Crystal record: K2Co2Ta4O13 (C2/m)

The starting structure is that of K2Fe2Nb4O13 (C2/m), with Fe replaced by Co, and Nb replaced by Ta.

Method
VASP relaxed the atoms and the lattice in PBE+U, with PBE PAW potentials (O, K_sv, Co, Ta_pv), a 520 eV cutoff, Gaussian smearing of 0.05 eV, U = 3.32 eV on Co d and 6×6×3 k-points along the computed cell's own vectors. r2SCAN was run once at that geometry, with no U, from the same starting spins. The spins are collinear and spin–orbit coupling is left out, so no moment has an orbital part. An atom's moment is the part within a sphere round it, so the atoms' moments needn't add up to the cell's. In a test, such moments on V to Ni lay typically 0.2 to 0.4 μB from measured ordered moments. In a test, a search of spin orders like the one below ended with antiparallel spins for three in four known antiferromagnets, and with parallel ones for seven in eight ferromagnets.

Computing times, on virtual CPUs of a shared Intel Xeon server
Method | k-points | Work | Runs | Total CPU time
PBE+U (VASP) | 6×6×3 | 1 cell of 21 atoms, relaxed | 4 | 6 h
r2SCAN (VASP) | 6×6×3 | 1 cell of 21 atoms, fixed geometry | 1 | 2.5 h
A total includes any relaxation, mostly from another method's geometry, and further runs for band edges, spin states, other properties or references, whose cells and meshes can differ.

The PBE+U formation energy is against the pure elements, each relaxed by the same method but with no U on Co. It includes the fitted corrections of Wang et al. (2021) that the Materials Project uses: −0.687 eV for each O and −1.638 eV for each Co. In a test on known compounds, such values lay typically 0.05 eV per atom from measured enthalpies, and over 0.18 in one case of ten. It doesn't show whether the crystal is stable against other compounds.

Structure
The crystal is monoclinic, C2/m (No. 12), with a = 16.402 Å, b = 3.894 Å, c = 9.559 Å, β = 99.6°. These and the sites are of the conventional cell, and the computed one has 21 atoms.

Element | Site | Position | Spin moment in PBE+U (μB) | Spin moment in r2SCAN (μB)
O | 4i | 0.3771, 0, 0.3887 | 0.02 | 0.02
O | 2c | 0, 0, 1/2 | 0.00 | 0.00
O | 4i | 0.2983, 0, 0.0606 | 0.02 | 0.03
O | 4i | 0.1630, 0, 0.4198 | 0.04 | 0.05
O | 4i | 0.0702, 0, 0.7996 | 0.01 | 0.01
O | 4i | 0.2245, 0, 0.7407 | 0.06 | 0.08
O | 4i | 0.1301, 0, 0.1054 | 0.03 | 0.04
K | 4i | 0.5501, 0, 0.2482 | 0.00 | 0.00
Co | 4i | 0.2295, 0, 0.2675 | 2.72 | 2.68
Ta | 4i | 0.8341, 0, 0.0687 | 0.01 | 0.01
Ta | 4i | 0.1178, 0, 0.5830 | 0.02 | 0.01

Results
Property | Method and value
Net spin moment of the 21-atom cell | PBE+U gives 6.00 μB, r2SCAN gives 6.00 μB
Formation energy | PBE+U gives −2.840 eV/atom
Volume | PBE+U gives 14.33 Å³ per atom

In PBE+U the state given has parallel spins, and a gap at the computed k-points. Its spins started with sizes of 4 μB on Co. The crystal was first relaxed from a start with parallel spins, and one other pattern of signs was then tried at that geometry. The first state is the one given. The other had antiparallel spins that cancel, and lay within 1 meV per atom of Co of it, above or below. So small a difference leaves the true order open. The relaxation kept the symmetry of the atoms and their starting spins. Any distortions of under 0.02 Å were then averaged out.